Relaxed structures: CdS

A uniaxial stress strained CdS along [111]. Positive strain is tensile. The atoms and the rest of the lattice relaxed, so that the only stress is the imposed one.

CdS (F-43m), +0.8% uniaxial strain along [111], relaxed in r2SCAN (our DFT code):
{"group": "R3m", "cell": {"a": 4.146, "c": 10.262}, "sites": [["Cd", "3a", 0, 0, 0.0008], ["S", "3a", 0, 0, 0.2492]]}

CdS (F-43m), +0.8% uniaxial strain along [111], relaxed in PBEsol (our DFT code):
{"group": "R3m", "cell": {"a": 4.108, "c": 10.169}, "sites": [["Cd", "3a", 0, 0, 0.9992], ["S", "3a", 0, 0, 0.7508]]}

CdS (F-43m), +0.8% uniaxial strain along [111], relaxed in LDA (VASP):
{"group": "R3m", "cell": {"a": 4.072, "c": 10.08}, "sites": [["Cd", "3a", 0, 0, 0.0008], ["S", "3a", 0, 0, 0.2492]]}

CdS (F-43m), +1.6% uniaxial strain along [111], relaxed in r2SCAN (our DFT code):
{"group": "R3m", "cell": {"a": 4.136, "c": 10.344}, "sites": [["Cd", "3a", 0, 0, 0.0015], ["S", "3a", 0, 0, 0.2485]]}

CdS (F-43m), +2.4% uniaxial strain along [111], relaxed in r2SCAN (our DFT code):
{"group": "R3m", "cell": {"a": 4.125, "c": 10.425}, "sites": [["Cd", "3a", 0, 0, 0.0022], ["S", "3a", 0, 0, 0.2478]]}

CdS (F-43m), +2.4% uniaxial strain along [111], relaxed in LDA (VASP):
{"group": "R3m", "cell": {"a": 4.051, "c": 10.24}, "sites": [["Cd", "3a", 0, 0, 0.0023], ["S", "3a", 0, 0, 0.2477]]}

CdS (F-43m), +2.4% uniaxial strain along [111], other dimensions held, relaxed in r2SCAN (our DFT code):
{"group": "R3m", "cell": {"a": 4.156, "c": 10.425}, "sites": [["Cd", "3a", 0, 0, 0.0016], ["S", "3a", 0, 0, 0.2484]]}

CdS (F-43m), +2.4% uniaxial strain along [111], other dimensions held, relaxed in PBEsol (our DFT code):
{"group": "R3m", "cell": {"a": 4.118, "c": 10.33}, "sites": [["Cd", "3a", 0, 0, 0.9984], ["S", "3a", 0, 0, 0.7516]]}

CdS (F-43m), +2.4% uniaxial strain along [111], other dimensions held, relaxed in LDA (VASP):
{"group": "R3m", "cell": {"a": 4.082, "c": 10.24}, "sites": [["Cd", "3a", 0, 0, 0.0017], ["S", "3a", 0, 0, 0.2483]]}
